Relaxed structures: In4AlP5

In In4AlP5, every P atom was replaced by N, As or Sb. Each began in the structure of In4AlP5, and the atoms and the lattice relaxed within its symmetry.

In4AlAs5 (I-4m2), relaxed in HSE06:
{"group": "I-4m2", "cell": {"a": 4.257, "c": 30.088}, "sites": [["Al", "2a", 0, 0, 0], ["As", "2d", 0, 0.5, 0.75], ["As", "4f", 0, 0.5, 0.1471], ["As", "4f", 0, 0.5, 0.5437], ["In", "4e", 0, 0, 0.1985], ["In", "4e", 0, 0, 0.4044]]}

In4AlAs5 (I-4m2), held on the lattice of In4AlP5, relaxed in HSE06:
{"group": "I-4m2", "cell": {"a": 4.11, "c": 29.067}, "sites": [["Al", "2a", 0, 0, 0], ["As", "2d", 0, 0.5, 0.75], ["As", "4f", 0, 0.5, 0.1469], ["As", "4f", 0, 0.5, 0.5432], ["In", "4e", 0, 0, 0.1984], ["In", "4e", 0, 0, 0.4047]]}
